Relaxed structures: Li2TiF6

A uniaxial stress strained Li2TiF6 along [100]. Positive strain is tensile. The atoms and the rest of the lattice relaxed, so that the only stress is the imposed one.

Li2TiF6 (P42/mnm), relaxed in LDA (VASP):
{"group": "P4_2/mnm", "cell": {"a": 4.531, "c": 8.701}, "sites": [["F", "4f", 0.2089, 0.7911, 0.5], ["F", "8j", 0.197, 0.803, 0.1572], ["Li", "4e", 0, 0, 0.3379], ["Ti", "2a", 0, 0, 0]]}

Li2TiF6 (P42/mnm), -0.5% uniaxial strain along [100], relaxed in PBE (our DFT code):
{"group": "Pnnm", "cell": {"a": 4.695, "b": 4.729, "c": 9.065}, "sites": [["F", "4g", 0.2161, 0.7857, 0.5], ["F", "8h", 0.194, 0.8089, 0.1527], ["Li", "4e", 0, 0, 0.3389], ["Ti", "2a", 0, 0, 0]]}

Li2TiF6 (P42/mnm), -1% uniaxial strain along [100], relaxed in PBE (our DFT code):
{"group": "Pnnm", "cell": {"a": 4.671, "b": 4.74, "c": 9.071}, "sites": [["F", "4g", 0.2169, 0.787, 0.5], ["F", "8h", 0.1957, 0.8103, 0.1527], ["Li", "4e", 0, 0, 0.3388], ["Ti", "2a", 0, 0, 0]]}

Li2TiF6 (P42/mnm), -1.5% uniaxial strain along [100], relaxed in PBE (our DFT code):
{"group": "Pnnm", "cell": {"a": 4.648, "b": 4.75, "c": 9.078}, "sites": [["F", "4g", 0.2177, 0.7882, 0.5], ["F", "8h", 0.1974, 0.8117, 0.1526], ["Li", "4e", 0, 0, 0.3387], ["Ti", "2a", 0, 0, 0]]}

Li2TiF6 (P42/mnm), -1.5% uniaxial strain along [100], relaxed in LDA (VASP):
{"group": "Pnnm", "cell": {"a": 4.464, "b": 4.575, "c": 8.711}, "sites": [["F", "4g", 0.2164, 0.7991, 0.5], ["F", "8h", 0.2062, 0.8117, 0.1572], ["Li", "4e", 0, 0, 0.3375], ["Ti", "2a", 0, 0, 0]]}

Li2TiF6 (P42/mnm), -1.5% uniaxial strain along [100], relaxed in r2SCAN (our DFT code):
{"group": "Pnnm", "cell": {"a": 4.554, "b": 4.66, "c": 8.891}, "sites": [["F", "4g", 0.2177, 0.7935, 0.5], ["F", "8h", 0.2017, 0.8121, 0.1548], ["Li", "4e", 0, 0, 0.3382], ["Ti", "2a", 0, 0, 0]]}

Li2TiF6 (P42/mnm), -1.5% uniaxial strain along [100], other dimensions held, relaxed in PBE (our DFT code):
{"group": "Pnnm", "cell": {"a": 4.648, "b": 4.719, "c": 9.059}, "sites": [["F", "4g", 0.2164, 0.7882, 0.5], ["F", "8h", 0.1967, 0.8101, 0.153], ["Li", "4e", 0, 0, 0.3385], ["Ti", "2a", 0, 0, 0]]}
